Relaxed structures from a DFT study of interstitial W in HfO2 (Pca21)

They can include metastable forms and reference structures, such as a clean host or a free molecule. Learned potentials proposed many of the starting structures, and made any amorphous part.

A periodic cell (Hf32O64W, charge +5, atomic moments summing to 0.9 μB), relaxed in r2SCAN:
97
Lattice="10.4923 0 0 5.2462 -10.0601 0 5.2462 0 -10.1175" pbc="T T T"
Hf 18.541 -6.262 -10.09
Hf 13.314 -6.222 -10.07
Hf 10.703 -3.865 -10.107
Hf 13.315 -1.225 -10.077
O 19.596 -9.602 -8.972
O 9.256 -4.835 -8.851
O 14.411 -9.861 -8.842
O 17.194 -5.309 -8.801
O 11.917 -5.172 -8.837
O 14.534 -4.841 -8.846
O 11.772 -0.289 -8.818
O 6.297 -0.006 -8.636
O 11.239 -7.684 -8.452
O 16.312 -7.853 -8.384
O 5.996 -2.985 -8.38
O 8.532 -2.201 -8.378
O 13.782 -7.158 -8.252
O 11.177 -2.882 -8.278
O 13.936 -2.151 -8.265
O 8.652 -7.326 -8.137
Hf 15.55 -6.147 -7.567
Hf 10.373 -5.951 -7.6
Hf 7.705 -3.896 -7.603
Hf 12.948 -3.815 -7.566
W 10.018 -8.856 -7.534
Hf 17.738 -8.914 -7.51
Hf 13.031 -8.835 -7.479
Hf 10.203 -1.234 -7.546
Hf 5.211 -1.591 -7.267
O 3.512 -0.027 -6.519
O 14.056 -10.038 -6.27
O 11.215 -9.848 -6.305
O 6.484 -5.16 -6.28
O 11.714 -5.201 -6.285
O 9.08 -4.938 -6.289
O 14.341 -4.822 -6.298
O 11.389 -0.1 -6.244
O 9.857 -7.507 -6.06
O 6.904 -2.562 -6.041
O 15.027 -7.242 -5.84
O 12.341 -2.818 -5.809
O 9.668 -2.328 -5.794
O 7.096 -7.868 -5.732
O 12.425 -7.84 -5.681
O 4.439 -2.281 -5.59
Hf 8.021 -6.222 -5.039
Hf 13.346 -6.202 -5.026
Hf 5.423 -3.942 -4.968
Hf 10.694 -3.882 -4.991
Hf 13.215 -1.233 -4.976
Hf 15.836 -8.805 -4.859
Hf 8.087 -1.308 -4.885
Hf 10.713 -8.665 -4.579
O 9.35 -9.982 -3.846
O 6.718 -5.278 -3.766
O 11.947 -5.269 -3.755
O 9.291 -4.909 -3.764
O 6.733 -0.122 -3.79
O 14.605 -9.999 -3.727
O 14.58 -4.882 -3.739
O 11.964 -0.179 -3.737
O 8.935 -7.433 -3.539
O 14.015 -7.342 -3.333
O 11.28 -2.899 -3.261
O 6.104 -2.848 -3.316
O 6.113 -7.88 -3.157
O 8.685 -2.281 -3.203
O 3.369 -2.208 -3.177
O 11.418 -7.826 -2.95
Hf 7.835 -8.937 -2.557
Hf 5.114 -6.219 -2.466
Hf 7.747 -3.921 -2.462
Hf 13.009 -3.901 -2.484
Hf 10.419 -1.269 -2.467
Hf 5.15 -1.229 -2.544
Hf 13.102 -8.935 -2.42
Hf 10.37 -6.152 -2.433
O 9.195 -9.904 -1.3
O 6.562 -0.26 -1.264
O 14.471 -9.949 -1.237
O 11.777 -5.284 -1.213
O 6.504 -5.242 -1.232
O 3.879 -4.897 -1.228
O 9.129 -4.883 -1.238
O 1.37 -0.278 -1.236
O 7.235 -7.911 -0.776
O 4.539 -7.256 -0.74
O 9.767 -7.241 -0.741
O 1.932 -2.904 -0.724
O 7.188 -2.882 -0.686
O 4.565 -2.2 -0.746
O 9.798 -2.229 -0.7
O 12.484 -7.988 -0.592
Hf 5.546 -8.918 -0.234
Hf 10.663 -8.944 -0.049
Hf 10.694 -3.904 -0.006
Hf 2.898 -1.257 -0.05

A periodic cell (Hf64O128W, charge +5, atomic moments summing to 0.9 μB), relaxed in r2SCAN:
193
Lattice="0 10.0601 10.1175 0 10.0601 -10.1175 -10.4923 10.0601 0" pbc="T T T"
O -1.248 10.259 -8.884
O -6.459 15.287 -8.853
O -9.114 19.916 -8.86
O -3.835 14.914 -8.849
O -1.935 12.926 -8.292
O -7.196 17.951 -8.324
Hf -0.202 8.905 -7.598
Hf -2.827 11.234 -7.59
Hf -5.4 13.938 -7.591
Hf -8.035 16.301 -7.564
O -1.456 10.246 -6.34
O -4.038 14.914 -6.327
O -6.662 15.279 -6.324
O -9.337 19.945 -6.326
O -6.752 20.315 -6.3
O -0.739 7.866 -5.8
O -3.339 12.234 -5.78
O -5.971 12.866 -5.842
O -0.703 12.944 -5.757
O -8.602 17.272 -5.774
O -3.386 17.295 -5.823
O -6.004 17.927 -5.795
O -8.61 22.318 -5.767
Hf -2.464 8.894 -5.067
Hf -2.468 13.908 -5.061
Hf -5.089 16.268 -5.062
Hf -7.728 18.944 -5.054
Hf -10.344 21.297 -5.058
Hf -5.064 11.252 -5.013
Hf -7.662 13.952 -5.032
Hf -10.329 16.308 -5.013
O -1.246 5.191 -3.801
O -3.808 9.861 -3.782
O -6.4 10.202 -3.75
O -1.211 10.232 -3.818
O -9.086 14.887 -3.788
O -3.836 14.909 -3.79
O -6.444 15.284 -3.785
O -1.22 15.276 -3.777
O -9.083 19.929 -3.802
O -3.847 19.965 -3.777
O -6.46 20.287 -3.768
O -9.084 24.944 -3.783
O -1.898 7.865 -3.279
O -7.098 12.9 -3.276
O -1.911 12.913 -3.258
O -4.533 17.285 -3.277
O -7.12 22.934 -3.299
O -4.511 12.231 -3.248
O -9.778 17.231 -3.238
O -7.16 17.945 -3.235
O -1.945 17.946 -3.204
O -9.799 22.245 -3.173
O -9.644 12.318 -2.975
Hf -0.174 8.857 -2.57
Hf -7.997 21.271 -2.565
Hf -0.177 3.949 -2.463
Hf -2.797 6.218 -2.52
Hf -5.35 8.858 -2.487
Hf -2.782 11.231 -2.538
Hf -5.402 13.919 -2.524
Hf -0.19 13.901 -2.522
Hf -8.009 16.256 -2.52
Hf -2.812 16.264 -2.512
Hf -5.417 18.936 -2.516
Hf -7.916 11.247 -2.442
O -1.421 5.21 -1.27
O -3.987 9.859 -1.257
O -1.359 10.224 -1.311
O -9.258 14.886 -1.257
O -6.628 15.274 -1.257
O -1.426 15.273 -1.27
O -9.211 19.859 -1.28
O -4.021 19.941 -1.271
O -9.293 24.963 -1.26
O -6.607 10.214 -1.24
O -4.021 14.883 -1.247
O -6.639 20.314 -1.249
O -0.716 7.874 -0.752
O -5.97 12.886 -0.758
O -8.556 22.3 -0.772
O -3.336 22.313 -0.768
O -0.733 2.857 -0.739
O -3.323 7.222 -0.717
O -5.96 7.875 -0.709
O -3.329 12.221 -0.713
O -0.736 12.932 -0.733
O -8.564 17.243 -0.728
O -3.365 17.267 -0.711
O -5.975 17.957 -0.706
O -0.728 17.956 -0.739
O -5.971 22.983 -0.716
O -8.597 27.334 -0.74
O -8.52 12.175 -0.614
Hf -10.263 21.293 -0.29
Hf -2.462 3.847 0.037
Hf -5.081 6.208 0.019
Hf -2.426 8.846 0.006
Hf -7.718 8.896 0.007
Hf -10.321 11.229 -0.009
Hf -5.1 11.206 -0.039
Hf -7.695 13.896 0.019
Hf -2.491 13.927 -0.036
Hf -10.322 16.244 -0.032
Hf -5.071 16.256 0.003
Hf -7.662 18.904 -0.014
Hf -2.475 18.97 -0.006
Hf -5.083 21.297 0
Hf -7.694 23.995 0.007
Hf -10.324 26.367 -0.021
O -1.321 10.535 1.113
O -1.276 15.325 1.23
O -1.212 5.224 1.259
O -3.905 9.822 1.273
O -6.494 10.271 1.274
O -9.089 14.871 1.262
O -3.84 14.892 1.281
O -6.482 15.309 1.267
O -3.888 19.922 1.261
O -6.527 20.35 1.298
O -9.081 25.034 1.256
O -9.364 20.161 1.429
O -4.63 12.31 1.724
O -9.742 17.207 1.69
O -9.724 22.55 1.656
O -4.527 7.217 1.803
O -1.805 7.918 1.824
O -9.828 12.224 1.814
O -7.197 12.956 1.849
O -4.59 17.258 1.828
O -7.205 17.977 1.781
O -1.958 17.965 1.799
O -4.551 22.312 1.775
O -7.178 23.018 1.817
O -9.827 27.315 1.819
O -1.819 12.818 1.933
Hf -0.182 3.852 2.537
Hf -2.811 6.207 2.525
Hf -5.494 8.864 2.536
Hf -8.084 11.242 2.529
Hf -5.478 13.975 2.541
Hf -0.162 14.215 2.477
Hf -8.038 16.238 2.479
Hf -2.856 16.32 2.539
Hf -5.462 18.948 2.544
Hf -3.177 11.246 2.567
W -0.417 11.302 2.567
Hf -7.918 21.384 2.637
Hf -0.05 8.489 2.845
O -1.672 10.056 3.574
O -1.425 5.231 3.798
O -4.223 9.936 3.832
O -4.077 14.914 3.809
O -9.271 14.983 3.798
O -1.446 15.203 3.798
O -6.701 15.321 3.814
O -4.113 19.949 3.799
O -6.787 20.233 3.849
O -9.715 20.336 3.783
O -9.317 25.002 3.812
O -0.637 12.612 4.032
O -8.831 17.6 4.069
O -3.403 12.264 4.336
O -5.978 12.942 4.317
O -3.365 17.268 4.338
O -6.013 17.903 4.342
O -8.564 22.357 4.423
O -0.827 7.79 4.509
Hf -2.558 8.851 5.11
Hf -5.174 11.28 5.128
Hf -7.699 13.905 5.059
Hf -2.539 13.945 5.067
Hf -10.348 16.17 5.127
Hf -5.092 16.26 5.08
Hf -7.643 18.874 5.205
Hf -10.312 21.509 5.533
O -1.192 10.157 6.26
O -3.812 14.877 6.333
O -6.455 15.26 6.343
O -9.023 20.037 6.301
O -1.651 12.727 6.584
O -9.715 17.295 6.802
O -4.474 12.285 6.868
O -4.524 17.241 6.87
O -7.118 17.892 6.883
Hf -0.175 8.843 7.606
Hf -2.797 11.228 7.595
Hf -5.419 13.921 7.625
Hf -8.035 16.221 7.627
O -1.397 10.256 8.811
O -9.258 19.918 8.826
O -4.041 14.924 8.857
O -6.669 15.268 8.865

A periodic cell (Hf32O64W, charge +5, atomic moments summing to 1 μB), relaxed in r2SCAN:
97
Lattice="10.4923 0 0 5.2462 -10.0601 0 5.2462 0 -10.1175" pbc="T T T"
Hf 10.663 -8.928 -10.104
Hf 15.876 -8.926 -10.096
Hf 15.886 -3.903 -10.098
Hf 8.027 -1.207 -10.081
Hf 13.263 -6.288 -10.048
Hf 18.484 -6.28 -10.037
Hf 10.514 -3.892 -9.978
Hf 13.284 -1.079 -10.034
O 14.507 -9.915 -8.856
O 19.741 -9.862 -8.852
O 11.847 -5.256 -8.861
O 17.095 -5.242 -8.871
O 6.636 -0.184 -8.861
O 14.49 -4.839 -8.792
O 11.842 -0.237 -8.816
O 9.205 -4.872 -8.68
O 5.942 -2.811 -8.392
O 11.212 -7.89 -8.331
O 16.433 -7.887 -8.329
O 8.573 -7.235 -8.257
O 13.813 -7.224 -8.312
O 8.573 -2.204 -8.305
O 13.832 -2.167 -8.329
O 11.106 -2.929 -8.157
Hf 7.582 -3.88 -7.665
Hf 12.934 -8.885 -7.629
Hf 18.152 -8.912 -7.61
Hf 10.347 -6.273 -7.579
Hf 15.538 -6.213 -7.556
Hf 12.927 -3.869 -7.62
Hf 5.05 -1.167 -7.589
Hf 10.325 -1.186 -7.589
O 14.386 -9.828 -6.367
O 6.21 -4.972 -6.415
O 9.075 -9.825 -6.314
O 11.647 -5.244 -6.31
O 11.673 -0.232 -6.283
O 6.457 -0.147 -6.336
O 14.17 -4.844 -6.219
O 8.774 -4.762 -6.052
O 17.61 -7.924 -5.871
O 12.433 -7.935 -5.776
O 9.802 -7.181 -5.764
O 15.045 -7.198 -5.771
O 12.444 -2.78 -5.839
O 7.034 -2.663 -5.813
O 4.512 -2.137 -5.846
O 9.579 -2.337 -5.553
Hf 15.933 -8.862 -5.051
Hf 13.316 -1.115 -5.059
Hf 8.017 -0.822 -5.107
Hf 10.666 -8.874 -5.032
Hf 8.06 -6.518 -4.952
Hf 13.313 -6.303 -4.98
Hf 5.156 -3.836 -5.036
Hf 10.999 -3.836 -4.993
W 8.113 -3.589 -4.559
O 6.939 -5.034 -4.035
O 9.317 -9.899 -3.767
O 14.555 -9.871 -3.798
O 6.672 -0.137 -3.771
O 11.94 -0.138 -3.761
O 12.076 -5.15 -3.746
O 14.678 -4.942 -3.659
O 9.496 -4.759 -3.711
O 6.113 -7.733 -3.373
O 3.519 -2.322 -3.406
O 11.276 -7.835 -3.277
O 6.228 -2.866 -3.295
O 8.59 -2.194 -3.336
O 13.897 -7.275 -3.199
O 8.681 -7.25 -3.223
O 11.355 -2.771 -3.238
Hf 7.741 -8.92 -2.476
Hf 12.945 -8.881 -2.453
Hf 5.095 -1.219 -2.523
Hf 10.399 -1.145 -2.54
Hf 5.084 -6.292 -2.378
Hf 10.394 -6.24 -2.444
Hf 13.045 -3.837 -2.409
Hf 7.798 -3.629 -1.878
O 9.084 -9.948 -1.262
O 14.379 -9.916 -1.263
O 6.444 -5.1 -1.28
O 1.211 -0.221 -1.256
O 11.701 -5.231 -1.234
O 9.084 -4.976 -1.163
O 6.469 -0.237 -1.249
O 3.793 -4.912 -1.119
O 9.484 -2.407 -0.96
O 7.101 -7.876 -0.774
O 4.441 -2.291 -0.826
O 12.391 -7.937 -0.694
O 9.759 -7.283 -0.729
O 4.513 -7.247 -0.664
O 12.312 -2.84 -0.709
O 6.975 -2.765 -0.364

A periodic cell (Hf32O64W, charge +6), relaxed in HSE06:
97
Lattice="10.4923 0 0 5.2462 -10.0601 0 5.2462 0 -10.1175" pbc="T T T"
Hf 18.533 -6.267 -10.113
Hf 13.359 -6.213 -10.08
Hf 10.687 -3.818 -10.083
Hf 13.348 -1.202 -10.073
O 14.553 -4.787 -8.874
O 6.799 -0.152 -8.859
O 20.09 -9.987 -8.82
O 14.611 -9.886 -8.805
O 17.226 -5.291 -8.811
O 11.961 -5.174 -8.819
O 9.32 -4.985 -8.835
O 11.96 -0.164 -8.815
O 16.243 -7.685 -8.542
O 6.091 -2.969 -8.483
O 8.625 -2.345 -8.497
O 11.059 -7.857 -8.324
O 13.737 -7.132 -8.283
O 11.217 -2.843 -8.344
O 13.982 -2.171 -8.325
O 8.433 -7.602 -8.248
Hf 15.506 -6.056 -7.583
Hf 10.526 -5.962 -7.558
Hf 7.742 -3.932 -7.6
Hf 12.973 -3.751 -7.594
Hf 12.964 -8.872 -7.54
Hf 5.284 -1.552 -7.468
Hf 10.102 -1.329 -7.487
W 9.558 -8.784 -7.418
Hf 17.219 -8.843 -7.329
O 18.927 -9.868 -6.484
O 10.976 -9.736 -6.52
O 8.424 -0.237 -6.388
O 6.45 -5.122 -6.268
O 11.758 -5.123 -6.253
O 9.101 -4.988 -6.324
O 14.317 -4.783 -6.283
O 16.164 -9.998 -6.181
O 9.759 -7.425 -6.066
O 6.852 -2.579 -6.14
O 12.248 -2.663 -5.976
O 14.971 -7.281 -5.948
O 9.55 -2.434 -5.834
O 4.407 -2.173 -5.767
O 12.349 -7.803 -5.743
O 7.004 -7.757 -5.628
Hf 8.022 -6.158 -5
Hf 13.366 -6.213 -5.042
Hf 5.403 -3.833 -5.01
Hf 10.719 -3.828 -4.982
Hf 7.976 -1.428 -4.836
Hf 13.187 -1.362 -4.796
Hf 10.734 -8.625 -4.612
Hf 15.758 -8.614 -4.609
O 9.368 -9.991 -3.853
O 11.992 -5.183 -3.753
O 9.346 -4.897 -3.778
O 6.729 -0.056 -3.842
O 11.987 -0.017 -3.801
O 14.569 -10.036 -3.728
O 6.735 -5.168 -3.743
O 14.623 -4.911 -3.74
O 9.017 -7.427 -3.577
O 14.203 -7.441 -3.46
O 6.317 -2.663 -3.508
O 11.555 -2.645 -3.494
O 3.594 -2.335 -3.277
O 8.867 -2.364 -3.229
O 11.55 -7.73 -3.068
O 6.239 -7.744 -3.046
Hf 7.9 -8.882 -2.537
Hf 10.407 -6.152 -2.464
Hf 13.068 -3.905 -2.476
Hf 5.213 -1.205 -2.542
Hf 10.457 -1.234 -2.478
Hf 13.129 -8.94 -2.439
Hf 5.166 -6.155 -2.391
Hf 7.8 -3.881 -2.442
O 9.234 -9.904 -1.3
O 9.185 -4.87 -1.261
O 1.402 -0.219 -1.324
O 6.617 -0.247 -1.298
O 14.498 -9.901 -1.191
O 11.821 -5.266 -1.234
O 6.541 -5.196 -1.2
O 3.89 -4.887 -1.211
O 9.772 -7.268 -0.846
O 1.927 -2.826 -0.849
O 4.606 -2.212 -0.826
O 9.834 -2.214 -0.752
O 12.496 -7.959 -0.687
O 7.279 -7.909 -0.693
O 4.568 -7.258 -0.705
O 7.206 -2.843 -0.723
Hf 5.614 -8.94 -0.151
Hf 10.703 -8.945 -0.084
Hf 10.736 -3.881 -0.056
Hf 2.876 -1.182 -0.023

A periodic cell (Hf32O64W, charge +5, net moment 1 μB), relaxed in HSE06:
97
Lattice="10.4923 0 0 5.2462 -10.0601 0 5.2462 0 -10.1175" pbc="T T T"
Hf 18.542 -6.272 -10.093
Hf 13.348 -6.215 -10.086
Hf 10.688 -3.813 -10.099
Hf 13.338 -1.204 -10.076
O 9.296 -4.892 -8.858
O 14.542 -4.799 -8.873
O 6.779 -0.133 -8.867
O 20.051 -9.957 -8.824
O 14.583 -9.874 -8.822
O 17.203 -5.267 -8.828
O 11.935 -5.18 -8.84
O 11.925 -0.198 -8.816
O 16.276 -7.729 -8.502
O 6.062 -2.948 -8.468
O 8.611 -2.29 -8.459
O 11.106 -7.818 -8.362
O 13.749 -7.141 -8.292
O 11.209 -2.852 -8.33
O 13.952 -2.175 -8.316
O 8.51 -7.396 -8.238
Hf 15.516 -6.094 -7.596
Hf 10.454 -5.96 -7.613
Hf 7.727 -3.902 -7.617
Hf 12.961 -3.783 -7.597
Hf 12.969 -8.872 -7.543
Hf 10.139 -1.271 -7.508
W 9.633 -8.759 -7.412
Hf 17.418 -8.847 -7.356
Hf 5.233 -1.546 -7.437
O 11.031 -9.784 -6.486
O 18.989 -9.981 -6.433
O 8.488 -0.197 -6.376
O 11.733 -5.16 -6.287
O 6.461 -5.139 -6.288
O 9.094 -4.955 -6.33
O 14.318 -4.8 -6.298
O 16.247 -9.964 -6.231
O 6.878 -2.59 -6.116
O 9.783 -7.414 -6.033
O 14.973 -7.254 -5.932
O 12.283 -2.716 -5.929
O 9.606 -2.382 -5.814
O 12.37 -7.83 -5.725
O 4.429 -2.228 -5.742
O 7.021 -7.765 -5.627
Hf 13.352 -6.215 -5.056
Hf 8.033 -6.16 -5.016
Hf 5.414 -3.876 -5.016
Hf 10.716 -3.847 -5.003
Hf 7.997 -1.406 -4.858
Hf 13.226 -1.312 -4.872
Hf 15.767 -8.633 -4.669
Hf 10.743 -8.643 -4.608
O 9.378 -9.982 -3.833
O 6.732 -5.195 -3.757
O 11.984 -5.211 -3.767
O 9.334 -4.891 -3.78
O 6.735 -0.075 -3.832
O 11.984 -0.062 -3.805
O 14.581 -10.027 -3.735
O 14.61 -4.902 -3.748
O 8.997 -7.42 -3.56
O 14.18 -7.434 -3.459
O 6.257 -2.71 -3.473
O 11.455 -2.741 -3.415
O 3.529 -2.287 -3.26
O 8.804 -2.328 -3.208
O 6.211 -7.777 -3.064
O 11.527 -7.753 -3.046
Hf 7.883 -8.901 -2.548
Hf 10.404 -6.15 -2.461
Hf 7.787 -3.888 -2.455
Hf 13.051 -3.899 -2.484
Hf 5.198 -1.214 -2.532
Hf 10.449 -1.242 -2.486
Hf 13.13 -8.942 -2.438
Hf 5.153 -6.168 -2.412
O 9.222 -9.896 -1.293
O 9.173 -4.869 -1.264
O 1.388 -0.223 -1.324
O 6.605 -0.245 -1.292
O 14.489 -9.903 -1.192
O 11.811 -5.26 -1.24
O 6.532 -5.198 -1.221
O 3.891 -4.892 -1.225
O 9.785 -7.25 -0.818
O 1.935 -2.84 -0.817
O 4.598 -2.2 -0.808
O 12.504 -7.967 -0.67
O 7.276 -7.908 -0.717
O 4.569 -7.254 -0.722
O 7.205 -2.848 -0.723
O 9.828 -2.209 -0.74
Hf 5.607 -8.934 -0.154
Hf 10.698 -8.942 -0.061
Hf 10.729 -3.883 -0.049
Hf 2.861 -1.173 -0.012

A periodic cell (Hf32O64W, charge +4, net moment 2 μB), relaxed in HSE06:
97
Lattice="10.4923 0 0 5.2462 -10.0601 0 5.2462 0 -10.1175" pbc="T T T"
Hf 10.671 -8.863 -10.081
Hf 7.975 -1.435 -10.065
Hf 13.463 -1.225 -10.057
Hf 16.618 -8.812 -9.92
W 13.959 -8.717 -9.874
O 15.083 -9.981 -8.966
O 12.521 -9.841 -8.976
O 14.517 -4.861 -8.854
O 15.063 -0.132 -8.906
O 17.798 -9.943 -8.787
O 11.89 -5.167 -8.83
O 17.157 -5.168 -8.836
O 9.295 -4.781 -8.837
O 13.841 -7.318 -8.495
O 8.639 -7.23 -8.459
O 6.131 -2.691 -8.527
O 11.275 -2.758 -8.389
O 11.228 -7.829 -8.256
O 13.91 -2.281 -8.288
O 8.633 -2.19 -8.294
O 16.585 -7.771 -8.154
Hf 10.274 -6.188 -7.596
Hf 15.576 -6.144 -7.568
Hf 7.699 -3.859 -7.565
Hf 12.906 -3.843 -7.539
Hf 5.09 -1.363 -7.418
Hf 10.349 -1.277 -7.436
Hf 12.854 -8.67 -7.196
Hf 18.34 -8.637 -7.238
O 14.242 -9.951 -6.36
O 9.033 -9.995 -6.276
O 6.413 -5.212 -6.295
O 11.651 -5.231 -6.304
O 9.034 -4.875 -6.291
O 14.307 -4.861 -6.317
O 6.385 -0.099 -6.344
O 11.641 -0.099 -6.334
O 9.487 -7.398 -5.985
O 14.718 -7.367 -6.026
O 6.98 -2.773 -5.906
O 12.26 -2.819 -5.85
O 9.663 -2.242 -5.768
O 4.402 -2.27 -5.706
O 6.979 -7.81 -5.586
O 12.152 -7.776 -5.576
Hf 15.77 -8.892 -5.077
Hf 7.952 -1.202 -5.053
Hf 10.508 -8.921 -4.982
Hf 7.996 -6.157 -4.962
Hf 13.245 -6.143 -5.005
Hf 5.371 -3.878 -4.991
Hf 10.597 -3.893 -5.017
Hf 13.191 -1.232 -5.021
O 9.154 -9.889 -3.754
O 14.426 -9.88 -3.823
O 11.827 -5.253 -3.778
O 6.608 -5.197 -3.759
O 9.243 -4.878 -3.764
O 14.462 -4.852 -3.796
O 6.546 -0.227 -3.813
O 11.773 -0.222 -3.84
O 8.568 -7.238 -3.252
O 13.841 -7.226 -3.326
O 11.181 -2.85 -3.298
O 8.539 -2.169 -3.3
O 11.123 -7.955 -3.195
O 5.872 -7.907 -3.233
O 5.925 -2.842 -3.229
O 3.298 -2.182 -3.243
Hf 7.572 -8.936 -2.671
Hf 12.942 -8.922 -2.599
Hf 12.902 -3.872 -2.575
Hf 10.325 -6.26 -2.498
Hf 5.044 -6.208 -2.508
Hf 7.682 -3.797 -2.518
Hf 5.04 -1.166 -2.489
Hf 10.286 -1.16 -2.536
O 8.863 -9.953 -1.278
O 6.465 -5.18 -1.265
O 11.695 -5.244 -1.258
O 3.858 -4.781 -1.289
O 9.109 -4.826 -1.287
O 1.133 -0.139 -1.266
O 14.311 -9.836 -1.246
O 6.495 -0.196 -1.226
O 12.583 -7.72 -0.909
O 7.277 -7.803 -0.756
O 12.361 -2.93 -0.825
O 9.797 -2.235 -0.821
O 4.635 -7.128 -0.703
O 7.194 -2.859 -0.704
O 4.498 -2.159 -0.725
O 9.821 -7.271 -0.624
Hf 13.361 -6.079 -0.018
Hf 7.978 -5.922 -0.038
Hf 10.669 -3.88 -0.033
Hf 5.431 -3.792 -0.01

A periodic cell (Hf32O64W, charge +3, net moment 3 μB), relaxed in HSE06:
97
Lattice="10.4923 0 0 5.2462 -10.0601 0 5.2462 0 -10.1175" pbc="T T T"
Hf 10.65 -8.856 -10.098
Hf 13.435 -1.219 -10.063
Hf 8.051 -1.425 -10.041
Hf 16.525 -8.832 -9.912
W 13.89 -8.694 -9.907
O 12.462 -9.866 -9.001
O 9.799 -0.022 -9.009
O 14.522 -4.825 -8.851
O 14.995 -0.083 -8.89
O 17.718 -9.987 -8.779
O 11.885 -5.175 -8.826
O 17.147 -5.183 -8.835
O 9.285 -4.796 -8.837
O 6.112 -2.714 -8.491
O 8.627 -7.227 -8.444
O 13.815 -7.235 -8.432
O 11.273 -2.775 -8.38
O 11.209 -7.834 -8.266
O 13.894 -2.261 -8.284
O 8.635 -2.216 -8.268
O 16.564 -7.796 -8.146
Hf 10.281 -6.186 -7.59
Hf 15.558 -6.15 -7.569
Hf 7.692 -3.878 -7.557
Hf 12.913 -3.848 -7.543
Hf 10.369 -1.249 -7.469
Hf 5.08 -1.342 -7.439
Hf 12.857 -8.691 -7.261
Hf 18.339 -8.667 -7.273
O 14.262 -9.923 -6.371
O 6.398 -0.117 -6.354
O 9.048 -9.984 -6.279
O 6.419 -5.221 -6.292
O 11.656 -5.23 -6.3
O 9.043 -4.868 -6.288
O 14.308 -4.852 -6.314
O 11.663 -0.118 -6.323
O 9.535 -7.376 -5.965
O 14.807 -7.312 -5.945
O 7.024 -2.797 -5.871
O 12.293 -2.833 -5.831
O 9.699 -2.212 -5.757
O 4.431 -2.257 -5.719
O 7.032 -7.838 -5.6
O 12.205 -7.796 -5.604
Hf 15.795 -8.889 -5.077
Hf 7.975 -1.194 -5.061
Hf 10.535 -8.917 -4.994
Hf 8.005 -6.165 -4.966
Hf 13.254 -6.15 -5.004
Hf 5.383 -3.874 -4.991
Hf 10.607 -3.877 -5.016
Hf 13.205 -1.223 -5.024
O 9.172 -9.88 -3.769
O 14.437 -9.869 -3.821
O 6.622 -5.197 -3.758
O 11.842 -5.24 -3.775
O 9.254 -4.873 -3.766
O 14.48 -4.854 -3.792
O 6.562 -0.221 -3.817
O 11.792 -0.224 -3.833
O 5.871 -7.898 -3.263
O 13.822 -7.212 -3.294
O 11.181 -2.849 -3.28
O 3.308 -2.19 -3.261
O 8.541 -2.165 -3.295
O 11.132 -7.939 -3.215
O 8.571 -7.228 -3.249
O 5.931 -2.843 -3.231
Hf 7.577 -8.929 -2.651
Hf 12.934 -8.914 -2.588
Hf 12.913 -3.864 -2.563
Hf 10.322 -6.251 -2.498
Hf 5.051 -6.21 -2.508
Hf 7.685 -3.8 -2.514
Hf 5.039 -1.161 -2.494
Hf 10.29 -1.154 -2.536
O 8.845 -10.009 -1.313
O 6.458 -5.171 -1.261
O 11.694 -5.234 -1.255
O 3.848 -4.796 -1.284
O 9.106 -4.83 -1.279
O 1.096 -0.098 -1.291
O 14.288 -9.84 -1.245
O 6.481 -0.197 -1.232
O 12.545 -7.746 -0.878
O 7.188 -7.741 -0.809
O 12.377 -2.906 -0.806
O 4.523 -2.205 -0.751
O 9.799 -2.218 -0.806
O 4.597 -7.137 -0.714
O 7.199 -2.86 -0.701
O 9.818 -7.279 -0.647
Hf 13.341 -6.097 -0.021
Hf 7.985 -5.959 -0.017
Hf 10.67 -3.868 -0.029
Hf 5.435 -3.819 -0.003
